Crystal record: TaSnS2Se2 (P2/m)

The starting structure is that of SnS2 (P-3m1), with 1/2 of the S replaced by Se and 1/2 of the Sn replaced by Ta in one ordered arrangement.

Method
Structure relaxed by PBE+D3(BJ) in the program VASP.

Computing times, on virtual CPUs of a shared server
Method | k-points | One run
PBE+D3(BJ) (VASP) | 7×11×6 | 4.3 min on 1 CPU
One run is the wall time to compute the 6-atom cell from scratch, at fixed geometry with those k-points, plus any analysis of its bands, orbitals and charges, which differs between methods.

The density of states is a broadened average over interpolated bands, and can be 20% or more from the value at the Fermi level itself. The formation energy's elemental references include the S8 molecule. The k-mesh alone can make changes of about 3% in the density of states, so its trend here is hardly resolved.

Structure
The crystal is monoclinic, P2/m (No. 10), with a = 5.787 Å, b = 3.550 Å, c = 6.665 Å, β = 90.8°. Its sites are S 2n (0.759, 1/2, 0.151); Se 2m (0.277, 0, 0.309); Sn 1f (0, 1/2, 1/2); Ta 1a (0, 0, 0).

Properties
Method | Formation energy (eV/atom) | Volume per atom (Å³) | Density of states at E_F (states/eV per atom)
PBE+D3(BJ) | −0.668 | 22.82 | 0.39

It has no band gap in PBE+D3(BJ), and the states at the Fermi level are mainly Ta d and Se p.